Relaxed structures: ZrSiC2

A uniaxial stress strained ZrSiC2 along [11-20]. Positive strain is tensile. Indices refer to the conventional cell of the ordered crystal (P3m1). The atoms and the rest of the lattice relaxed, so that the only stress is the imposed one.

ZrSiC2 (P3m1), -1.2% uniaxial strain along [11-20], relaxed in r2SCAN (VASP):
{"group": "Cm", "cell": {"a": 5.864, "b": 3.339, "c": 5.433, "beta": 90.23}, "sites": [["C", "2a", 0.1658, 0.5, 0.8454], ["C", "2a", 0.3328, 0, 0.4097], ["Si", "2a", 0.1668, 0.5, 0.5044], ["Zr", "2a", 0.3346, 0, 0.9905]]}

ZrSiC2 (P3m1), -1.2% uniaxial strain along [11-20], relaxed in PBEsol (Quantum ESPRESSO):
{"group": "Cm", "cell": {"a": 5.836, "b": 3.325, "c": 5.403, "beta": 90.25}, "sites": [["C", "2a", 0.1658, 0.5, 0.846], ["C", "2a", 0.333, 0, 0.4105], ["Si", "2a", 0.1666, 0.5, 0.5022], ["Zr", "2a", 0.3347, 0, 0.9913]]}

ZrSiC2 (P3m1), +1.2% uniaxial strain along [11-20], relaxed in r2SCAN (VASP):
{"group": "Cm", "cell": {"a": 5.841, "b": 3.42, "c": 5.381, "beta": 90.19}, "sites": [["C", "2a", 0.1663, 0.5, 0.4104], ["C", "2a", 0.3323, 0, 0.8481], ["Si", "2a", 0.3335, 0, 0.5043], ["Zr", "2a", 0.1678, 0.5, 0.9872]]}

ZrSiC2 (P3m1), +1.2% uniaxial strain along [11-20], relaxed in PBEsol (Quantum ESPRESSO):
{"group": "Cm", "cell": {"a": 5.82, "b": 3.406, "c": 5.337, "beta": 90.19}, "sites": [["C", "2a", 0.1666, 0.5, 0.4118], ["C", "2a", 0.3322, 0, 0.8492], ["Si", "2a", 0.3334, 0, 0.5017], ["Zr", "2a", 0.1678, 0.5, 0.9872]]}

ZrSiC2 (P3m1), +2.4% uniaxial strain along [11-20], relaxed in r2SCAN (VASP):
{"group": "Cm", "cell": {"a": 5.829, "b": 3.46, "c": 5.352, "beta": 90.33}, "sites": [["C", "2a", 0.1661, 0.5, 0.4109], ["C", "2a", 0.3312, 0, 0.8495], ["Si", "2a", 0.3338, 0, 0.5042], ["Zr", "2a", 0.1689, 0.5, 0.9855]]}

ZrSiC2 (P3m1), +2.4% uniaxial strain along [11-20], relaxed in PBEsol (Quantum ESPRESSO):
{"group": "Cm", "cell": {"a": 5.811, "b": 3.446, "c": 5.302, "beta": 90.34}, "sites": [["C", "2a", 0.1666, 0.5, 0.4125], ["C", "2a", 0.331, 0, 0.8509], ["Si", "2a", 0.3336, 0, 0.5014], ["Zr", "2a", 0.1687, 0.5, 0.9851]]}

ZrSiC2 (P3m1), +2.4% uniaxial strain along [11-20], other dimensions held, relaxed in r2SCAN (VASP):
{"group": "Cm", "cell": {"a": 5.853, "b": 3.46, "c": 5.408, "beta": 90.0}, "sites": [["C", "2a", 0.1668, 0.5, 0.4098], ["C", "2a", 0.3313, 0, 0.8487], ["Si", "2a", 0.3341, 0, 0.5051], ["Zr", "2a", 0.1678, 0.5, 0.9863]]}

ZrSiC2 (P3m1), +2.4% uniaxial strain along [11-20], other dimensions held, relaxed in PBEsol (Quantum ESPRESSO):
{"group": "Cm", "cell": {"a": 5.829, "b": 3.446, "c": 5.371, "beta": 90.0}, "sites": [["C", "2a", 0.1672, 0.5, 0.4111], ["C", "2a", 0.3311, 0, 0.8497], ["Si", "2a", 0.3339, 0, 0.5027], ["Zr", "2a", 0.1678, 0.5, 0.9865]]}
